Relaxed structures: Ga2PSb

Films of Ga2PSb with (010) faces were cut to different thicknesses. Each has the bulk's composition, and bare surfaces. Indices refer to the conventional cell of the ordered crystal (Cm). On the cubic axes of the simpler crystal in which P and Sb aren't told apart, (010) is of the type {110}. The in-plane lattice was held at the bulk's, and all atoms relaxed.

Ga2PSb (Cm), relaxed in HSE06:
{"group": "Cm", "cell": {"a": 13.549, "b": 4.1, "c": 7.112, "beta": 100.04}, "sites": [["Ga", "2a", 0.0119, 0.5, 0.526], ["Ga", "2a", 0.2428, 0, 0.7678], ["Ga", "2a", 0.2577, 0.5, 0.2274], ["Ga", "2a", 0.4882, 0.5, 0.9774], ["P", "2a", 0.0642, 0, 0.698], ["P", "2a", 0.3089, 0.5, 0.9264], ["Sb", "2a", 0.0609, 0.5, 0.1823], ["Sb", "2a", 0.3154, 0, 0.4447]]}

Ga2PSb (Cm), relaxed in PBEsol:
{"group": "Cm", "cell": {"a": 13.479, "b": 4.082, "c": 7.076, "beta": 100.07}, "sites": [["Ga", "2a", 0.0123, 0.5, 0.5268], ["Ga", "2a", 0.2426, 0, 0.7683], ["Ga", "2a", 0.258, 0.5, 0.2267], ["Ga", "2a", 0.4879, 0.5, 0.977], ["P", "2a", 0.0641, 0, 0.6983], ["P", "2a", 0.3089, 0.5, 0.9256], ["Sb", "2a", 0.0609, 0.5, 0.1823], ["Sb", "2a", 0.3154, 0, 0.445]]}

Ga2PSb (Cm), relaxed in r2SCAN+D3(BJ):
{"group": "Cm", "cell": {"a": 13.459, "b": 4.073, "c": 7.065, "beta": 100.05}, "sites": [["Ga", "2a", 0.0122, 0.5, 0.5266], ["Ga", "2a", 0.2427, 0, 0.7679], ["Ga", "2a", 0.2577, 0.5, 0.2268], ["Ga", "2a", 0.4879, 0.5, 0.9771], ["P", "2a", 0.0642, 0, 0.6983], ["P", "2a", 0.3088, 0.5, 0.926], ["Sb", "2a", 0.0608, 0.5, 0.1824], ["Sb", "2a", 0.3155, 0, 0.4448]]}

The (010) surface of Ga2PSb (Cm), 4.1 Å film, relaxed in HSE06:
16
Lattice="7.1119 0.0018 0 -2.3644 13.3406 0 0 0 15.0411" pbc="T T F"
Sb 3.416 12.269 5.949
Sb 3.349 2.473 5.977
P 0.967 5.799 6.579
P -1.325 8.977 6.557
Ga 3.654 0.067 7.009
Ga 1.279 3.569 7.198
Ga 3.834 10.025 7.276
Ga -0.927 6.855 7.464
Ga 0.255 0.185 7.578
Ga 5.016 3.354 7.765
Ga 0.097 10.239 7.843
Ga 2.471 6.738 8.032
P -0.142 2.306 8.484
P -0.215 12.469 8.462
Sb 4.598 5.598 9.092
Sb 2.166 9.144 9.064

The (010) surface of Ga2PSb (Cm), 4.1 Å film, relaxed in PBEsol:
16
Lattice="7.0757 0 0 -2.3558 13.2712 0 0 0 15.0411" pbc="T T F"
Sb 3.323 2.444 5.987
Sb 3.391 12.211 5.97
P 0.953 5.758 6.539
P -1.32 8.935 6.53
Ga 3.636 0.065 7.056
Ga 1.272 3.553 7.213
Ga 3.821 9.973 7.287
Ga -0.914 6.826 7.451
Ga 0.264 0.191 7.591
Ga 4.999 3.338 7.754
Ga 0.094 10.189 7.828
Ga 2.458 6.701 7.986
P -0.142 2.3 8.511
P -0.225 12.394 8.502
Sb 4.569 5.575 9.072
Sb 2.145 9.08 9.054

The (010) surface of Ga2PSb (Cm), 4.1 Å film, relaxed in r2SCAN:
16
Lattice="7.1005 0.0011 0 -2.3619 13.3182 0 0 0 15.0411" pbc="T T F"
Sb 3.342 2.47 5.978
Sb 3.407 12.245 5.953
P 0.963 5.789 6.59
P -1.324 8.96 6.57
Ga 3.648 0.069 7.01
Ga 1.278 3.564 7.199
Ga 3.829 10.007 7.28
Ga -0.924 6.843 7.469
Ga 0.257 0.184 7.572
Ga 5.01 3.348 7.761
Ga 0.097 10.224 7.842
Ga 2.467 6.728 8.032
P -0.143 2.3 8.471
P -0.218 12.448 8.451
Sb 4.588 5.586 9.088
Sb 2.161 9.129 9.063

The (010) surface of Ga2PSb (Cm), 6.1 Å film, relaxed in HSE06:
24
Lattice="7.1119 0.0018 0 -2.3644 13.3406 0 0 0 17.0822" pbc="T T F"
Sb 3.436 2.511 6.13
Sb 3.686 12.579 6.141
P 1.056 5.801 6.392
P -1.008 9.191 6.403
Ga 3.994 10.063 6.815
Ga 3.639 0.011 6.892
Ga 1.132 3.529 6.931
Ga -0.936 6.905 6.883
P -0.199 2.401 8.541
Ga 4.581 3.041 8.541
Sb 4.517 5.696 8.541
Ga 1.948 6.39 8.541
Sb 2.278 9.029 8.541
Ga -0.199 9.981 8.541
P -0.149 12.407 8.541
Ga 4.717 13.319 8.541
Ga 3.639 0.011 10.19
Ga 1.132 3.529 10.151
Ga -0.936 6.905 10.199
Ga 3.994 10.063 10.267
P 1.056 5.801 10.691
P -1.008 9.191 10.679
Sb 3.686 12.579 10.941
Sb 3.436 2.511 10.952

The (010) surface of Ga2PSb (Cm), 6.1 Å film, relaxed in PBEsol:
24
Lattice="7.0757 0 0 -2.3558 13.2712 0 0 0 17.0822" pbc="T T F"
Sb 3.421 2.509 6.131
Sb 3.676 12.522 6.147
P 1.042 5.766 6.38
P -0.982 9.151 6.401
Ga 3.989 10.014 6.837
Ga 3.63 0.019 6.911
Ga 1.121 3.507 6.947
Ga -0.937 6.874 6.903
P -0.209 2.379 8.541
Ga 4.541 3.002 8.541
Sb 4.469 5.659 8.541
Ga 1.889 6.325 8.541
Sb 2.265 8.965 8.541
Ga -0.209 9.93 8.541
P -0.153 12.345 8.541
Ga 4.688 13.243 8.541
Ga 1.121 3.507 10.135
Ga 3.63 0.019 10.171
Ga -0.937 6.874 10.179
Ga 3.989 10.014 10.245
P 1.042 5.766 10.702
P -0.982 9.151 10.682
Sb 3.676 12.522 10.935
Sb 3.421 2.509 10.951

The (010) surface of Ga2PSb (Cm), 6.1 Å film, relaxed in r2SCAN:
24
Lattice="7.1005 0.0011 0 -2.3619 13.3182 0 0 0 17.0822" pbc="T T F"
Sb 3.425 2.506 6.131
Sb 3.682 12.558 6.143
P 1.046 5.787 6.395
P -1.002 9.175 6.408
Ga 3.996 10.047 6.817
Ga 3.635 0.011 6.894
Ga 1.125 3.521 6.934
Ga -0.936 6.896 6.886
P -0.202 2.395 8.541
Ga 4.57 3.032 8.541
Sb 4.503 5.687 8.541
Ga 1.934 6.375 8.541
Sb 2.28 9.014 8.541
Ga -0.195 9.969 8.541
P -0.146 12.39 8.541
Ga 4.713 13.297 8.541
Ga 1.125 3.521 10.148
Ga 3.635 0.011 10.188
Ga -0.936 6.896 10.196
Ga 3.996 10.047 10.265
P 1.046 5.787 10.687
P -1.002 9.175 10.674
Sb 3.682 12.558 10.939
Sb 3.425 2.506 10.952

The (010) surface of Ga2PSb (Cm), 8.2 Å film, relaxed in HSE06:
32
Lattice="7.1119 0.0018 0 -2.3644 13.3406 0 0 0 19.1234" pbc="T T F"
Sb 3.471 2.487 6.082
Sb 3.635 12.564 6.077
P 1.111 5.821 6.414
P -1.048 9.212 6.406
Ga 3.965 10.084 6.89
Ga 3.666 0.035 7.012
Ga 1.262 3.577 7.042
Ga -0.863 6.949 6.966
Ga 4.771 3.133 8.337
Ga 0.013 0.035 8.372
Ga 2.085 6.458 8.475
Ga -0.23 10.017 8.491
P -0.073 2.442 8.6
Sb 4.637 5.754 8.594
Sb 2.255 9.077 8.591
P -0.162 12.42 8.599
Sb 3.437 2.407 10.533
P 1.02 5.749 10.524
P -1.255 9.112 10.523
Sb 3.455 12.425 10.529
Ga 0.952 3.346 10.633
Ga 0.903 13.128 10.648
Ga -1.169 6.706 10.751
Ga 3.589 9.803 10.786
Ga 2.484 6.705 12.112
Ga 0.08 10.248 12.081
Ga 0.319 0.279 12.157
Ga 5.147 3.414 12.234
P 0.134 2.542 12.718
P -0.072 12.491 12.709
Sb 4.817 5.894 13.046
Sb 2.289 9.157 13.041

The (010) surface of Ga2PSb (Cm), 8.2 Å film, relaxed in PBEsol:
32
Lattice="7.0757 0 0 -2.3558 13.2712 0 0 0 19.1234" pbc="T T F"
Sb 3.455 2.474 6.095
Sb 3.619 12.515 6.1
P 1.103 5.784 6.398
P -1.029 9.172 6.401
Ga 3.959 10.041 6.911
Ga -0.854 6.918 6.98
Ga 3.652 0.042 7.052
Ga 1.257 3.56 7.068
Ga 4.743 3.099 8.349
Ga 0.01 0.036 8.395
Ga 2.056 6.41 8.463
Ga -0.241 9.965 8.494
P -0.075 2.425 8.617
Sb 4.603 5.716 8.589
Sb 2.237 9.024 8.585
P -0.171 12.352 8.619
Sb 3.415 2.389 10.538
P 1.007 5.717 10.504
P -1.253 9.061 10.506
Sb 3.425 12.352 10.534
Ga 0.936 3.33 10.63
Ga -1.168 6.671 10.728
Ga 0.879 13.045 10.66
Ga 3.565 9.735 10.775
Ga 0.324 0.282 12.144
Ga 2.475 6.677 12.072
Ga 0.079 10.196 12.055
Ga 5.136 3.406 12.212
P 0.149 2.537 12.722
P -0.075 12.42 12.725
Sb 4.797 5.879 13.024
Sb 2.277 9.11 13.029

The (010) surface of Ga2PSb (Cm), 8.2 Å film, relaxed in r2SCAN:
32
Lattice="7.1005 0.0011 0 -2.3619 13.3182 0 0 0 19.1234" pbc="T T F"
Sb 3.464 2.483 6.091
Sb 3.631 12.546 6.088
P 1.105 5.808 6.42
P -1.042 9.198 6.413
Ga 3.965 10.069 6.887
Ga 3.656 0.033 7.012
Ga 1.256 3.57 7.045
Ga -0.86 6.939 6.964
Ga 4.763 3.123 8.349
Ga 0.013 0.036 8.386
Ga 2.076 6.444 8.477
Ga -0.23 10.002 8.495
P -0.073 2.438 8.602
Sb 4.626 5.743 8.583
Sb 2.252 9.061 8.579
P -0.164 12.4 8.599
Sb 3.433 2.402 10.544
P 1.017 5.741 10.524
P -1.254 9.097 10.522
Sb 3.445 12.403 10.54
Ga 0.951 3.343 10.628
Ga 0.895 13.103 10.646
Ga -1.168 6.695 10.738
Ga 3.582 9.782 10.775
Ga 2.476 6.692 12.111
Ga 0.075 10.229 12.079
Ga 0.321 0.28 12.159
Ga 5.146 3.41 12.236
P 0.139 2.538 12.711
P -0.076 12.467 12.703
Sb 4.812 5.887 13.035
Sb 2.283 9.142 13.033

The (010) surface of Ga2PSb (Cm), 10.2 Å film, relaxed in HSE06:
40
Lattice="7.1119 0.0018 0 -2.3644 13.3406 0 0 0 21.1645" pbc="T T F"
Sb 3.468 2.499 6.093
Sb 3.672 12.597 6.094
P -0.98 9.247 6.442
P 1.145 5.842 6.453
Ga 4.02 10.108 6.847
Ga -0.836 6.976 6.935
Ga 3.689 0.045 7.005
Ga 1.256 3.591 7.041
Ga 0.034 0.05 8.405
Ga 4.735 3.129 8.377
Sb 4.625 5.756 8.497
Ga 2.085 6.455 8.549
Sb 2.3 9.076 8.506
Ga -0.166 10.033 8.547
P -0.1 2.449 8.579
P -0.134 12.429 8.593
Sb 3.414 2.444 10.582
Ga 0.893 3.341 10.582
P 1.011 5.744 10.582
Ga -1.158 6.734 10.582
P -1.143 9.146 10.582
Ga 3.716 9.874 10.582
Sb 3.547 12.501 10.582
Ga 0.964 13.159 10.582
P -0.1 2.449 12.585
Ga 2.085 6.455 12.616
Ga -0.166 10.033 12.617
P -0.134 12.429 12.571
Sb 4.625 5.756 12.668
Sb 2.3 9.076 12.659
Ga 0.034 0.05 12.759
Ga 4.735 3.129 12.787
Ga 1.256 3.591 14.123
Ga 3.689 0.045 14.16
Ga -0.836 6.976 14.229
Ga 4.02 10.108 14.317
P 1.145 5.842 14.712
P -0.98 9.247 14.723
Sb 3.468 2.499 15.071
Sb 3.672 12.597 15.07

The (010) surface of Ga2PSb (Cm), 10.2 Å film, relaxed in PBEsol:
40
Lattice="7.0757 0 0 -2.3558 13.2712 0 0 0 21.1645" pbc="T T F"
Sb 3.451 2.489 6.108
Sb 3.655 12.539 6.112
P 1.139 5.815 6.457
P -0.956 9.213 6.451
Ga 4.015 10.063 6.88
Ga 3.679 0.052 7.038
Ga -0.826 6.952 6.967
Ga 1.253 3.579 7.073
Ga 0.032 0.047 8.417
Ga 4.709 3.097 8.388
Sb 4.591 5.718 8.499
Sb 2.284 9.019 8.509
P -0.101 2.429 8.589
Ga 2.055 6.404 8.561
Ga -0.172 9.98 8.562
P -0.143 12.363 8.603
Sb 3.39 2.434 10.582
Ga 0.875 3.319 10.582
P 0.988 5.705 10.582
Ga -1.164 6.699 10.582
P -1.136 9.095 10.582
Ga 3.697 9.814 10.582
Sb 3.522 12.434 10.582
Ga 0.95 13.089 10.582
P -0.101 2.429 12.575
Ga 2.055 6.404 12.603
Ga -0.172 9.98 12.602
P -0.143 12.363 12.561
Ga 0.032 0.047 12.747
Sb 4.591 5.718 12.665
Sb 2.284 9.019 12.655
Ga 4.709 3.097 12.777
Ga 3.679 0.052 14.127
Ga 1.253 3.579 14.091
Ga -0.826 6.952 14.197
Ga 4.015 10.063 14.285
P 1.139 5.815 14.707
P -0.956 9.213 14.713
Sb 3.451 2.489 15.056
Sb 3.655 12.539 15.052

The (010) surface of Ga2PSb (Cm), 10.2 Å film, relaxed in r2SCAN:
40
Lattice="7.1005 0.0011 0 -2.3619 13.3182 0 0 0 21.1645" pbc="T T F"
Sb 3.457 2.493 6.1
Sb 3.67 12.575 6.099
P 1.133 5.831 6.465
P -0.972 9.236 6.451
Ga -0.835 6.969 6.943
Ga 4.023 10.092 6.853
Ga 3.684 0.043 7.006
Ga 1.248 3.586 7.049
Ga 0.037 0.049 8.412
Ga 4.727 3.12 8.383
Sb 4.614 5.745 8.496
Sb 2.3 9.06 8.505
P -0.101 2.442 8.583
Ga 2.074 6.442 8.555
Ga -0.162 10.018 8.554
P -0.133 12.409 8.595
Sb 3.405 2.438 10.582
Ga 0.888 3.335 10.582
P 1.001 5.732 10.582
Ga -1.16 6.725 10.582
P -1.139 9.132 10.582
Ga 3.714 9.853 10.582
Sb 3.54 12.477 10.582
Ga 0.961 13.135 10.582
P -0.101 2.442 12.581
Ga 2.074 6.442 12.609
Ga -0.162 10.018 12.611
P -0.133 12.409 12.569
Sb 4.614 5.745 12.669
Sb 2.3 9.06 12.66
Ga 0.037 0.049 12.753
Ga 4.727 3.12 12.781
Ga 1.248 3.586 14.116
Ga 3.684 0.043 14.158
Ga -0.835 6.969 14.222
Ga 4.023 10.092 14.312
P 1.133 5.831 14.699
P -0.972 9.236 14.713
Sb 3.457 2.493 15.065
Sb 3.67 12.575 15.065

The (010) surface of Ga2PSb (Cm), 10.2 Å film, relaxed in r2SCAN+D3(BJ):
40
Lattice="7.0649 0.0006 0 -2.3511 13.2528 0 0 0 21.1645" pbc="T T F"
Sb 3.441 2.484 6.107
Sb 3.655 12.521 6.1
P 1.133 5.805 6.459
P -0.96 9.192 6.453
Ga -0.833 6.933 6.941
Ga 4.003 10.045 6.858
Ga 3.665 0.044 7.012
Ga 1.24 3.565 7.052
Ga 0.034 0.048 8.414
Ga 4.701 3.101 8.386
Sb 4.591 5.716 8.499
Sb 2.287 9.013 8.508
P -0.1 2.429 8.587
Ga 2.06 6.405 8.557
Ga -0.165 9.97 8.559
P -0.135 12.35 8.599
Sb 3.389 2.425 10.582
Ga 0.881 3.317 10.582
P 0.994 5.702 10.582
Ga -1.156 6.689 10.582
P -1.138 9.085 10.582
Ga 3.692 9.806 10.582
Sb 3.522 12.419 10.582
Ga 0.955 13.069 10.582
P -0.1 2.429 12.578
Ga 2.06 6.405 12.608
Ga -0.165 9.97 12.606
P -0.135 12.35 12.566
Sb 4.591 5.716 12.666
Sb 2.287 9.013 12.656
Ga 0.034 0.048 12.75
Ga 4.701 3.101 12.779
Ga 1.24 3.565 14.112
Ga 3.665 0.044 14.152
Ga -0.833 6.933 14.223
Ga 4.003 10.045 14.307
P 1.133 5.805 14.705
P -0.96 9.192 14.711
Sb 3.441 2.484 15.058
Sb 3.655 12.521 15.064
